Crystal record: Hf2Zr2GeSi (C2)

This crystal was modelled from Hf4GeSi (I422) by replacing 50% of the Hf by Zr in an ordered pattern.

We optimised the atoms and lattice with plane-wave r2SCAN, keeping the symmetry. For comparison we relaxed it with the hybrid HSE06, PBEsol and the machine-learned potential PET-MAD-S 1.6.

Computing times, on virtual CPUs of a shared AMD EPYC server
Method | k-points | One run
r2SCAN | 9×9×9 | 3.4 min on 1 CPU
PBEsol | 9×9×9 | 2 min on 1 CPU
r2SCAN+D3(BJ)-ATM | 9×9×9 | 2.3 min on 1 CPU
HSE06 | 7×7×7 | 84 s on 6 CPUs
PET-MAD-S 1.6 | n/a | under 1 s on 1 CPU
One run is the wall time to compute the 6-atom cell from scratch, at fixed geometry with those k-points, plus any analysis of its bands, orbitals and charges, which differs between methods.

HSE06 tends to make a metal's bands too wide and its moments too large, so a GGA is often nearer to measurement. The density of states is a broadened average over interpolated bands, and can be 20% or more from the value at the Fermi level itself.

Method | Formation energy (eV/atom) | Volume per atom (Å³) | Bulk modulus (GPa) | Density of states within 0.4 eV of E_F (states/eV per atom)
r2SCAN | −0.783 | 19.30 | n/a | 0.47
HSE06 | −0.813 | 19.30 | n/a | 0.37
PBEsol | −0.789 | 18.82 | n/a | 0.53
PET-MAD-S 1.6 | −0.781 | 19.33 | 115 | n/a

It has no band gap in r2SCAN, and the states at the Fermi level are mainly Zr d and Hf d. It has none in HSE06 either.

At 0 K, r2SCAN finds no imaginary vibration at the zone centre. Its r2SCAN energy of mixing from Hf4GeSi and Zr4GeSi in the I422 structure is +4 meV/atom.

data_Hf2Zr2GeSi
_symmetry_space_group_name_H-M 'C2'
_symmetry_Int_Tables_number 5
_cell_length_a 8.47
_cell_length_b 6.615
_cell_length_c 5.292
_cell_angle_alpha 90
_cell_angle_beta 128.65
_cell_angle_gamma 90
loop_
_atom_site_label
_atom_site_fract_x
_atom_site_fract_y
_atom_site_fract_z
Si1 0 0.0006 0.5
Ge1 0 0.0002 0
Zr1 0.3432 0.1564 0.0933
Hf1 0.1563 0.3432 0.4062